Relaxed structures: Bi2O2Te

In Bi2O2Te, every O atom was replaced by S or Se. Each began in the structure of Bi2O2Te, and the atoms and the lattice relaxed within its symmetry.

Bi2O2Te (I4/mmm), relaxed in HSEsol:
{"group": "I4/mmm", "cell": {"a": 3.937, "c": 12.582}, "sites": [["Bi", "4e", 0, 0, 0.3465], ["O", "4d", 0, 0.5, 0.25], ["Te", "2a", 0, 0, 0]]}

Bi2S2Te (I4/mmm), unstable to distortion according to a learned potential, relaxed in PBEsol:
{"group": "I4/mmm", "cell": {"a": 4.554, "c": 12.91}, "sites": [["Bi", "4e", 0, 0, 0.3652], ["S", "4d", 0, 0.5, 0.25], ["Te", "2a", 0, 0, 0]]}

Bi2S2Te (I4/mmm), unstable to distortion according to a learned potential, relaxed in HSEsol:
{"group": "I4/mmm", "cell": {"a": 4.523, "c": 12.923}, "sites": [["Bi", "4e", 0, 0, 0.3642], ["S", "4d", 0, 0.5, 0.25], ["Te", "2a", 0, 0, 0]]}

Bi2Se2Te (I4/mmm), unstable to distortion according to a learned potential, relaxed in r2SCAN:
{"group": "I4/mmm", "cell": {"a": 4.818, "c": 13.222}, "sites": [["Bi", "4e", 0, 0, 0.3661], ["Se", "4d", 0, 0.5, 0.25], ["Te", "2a", 0, 0, 0]]}

Bi2Se2Te (I4/mmm), unstable to distortion according to a learned potential, relaxed in PBEsol:
{"group": "I4/mmm", "cell": {"a": 4.741, "c": 13.059}, "sites": [["Bi", "4e", 0, 0, 0.37], ["Se", "4d", 0, 0.5, 0.25], ["Te", "2a", 0, 0, 0]]}

Bi2Se2Te (I4/mmm), unstable to distortion according to a learned potential, relaxed in HSEsol:
{"group": "I4/mmm", "cell": {"a": 4.726, "c": 12.999}, "sites": [["Bi", "4e", 0, 0, 0.368], ["Se", "4d", 0, 0.5, 0.25], ["Te", "2a", 0, 0, 0]]}
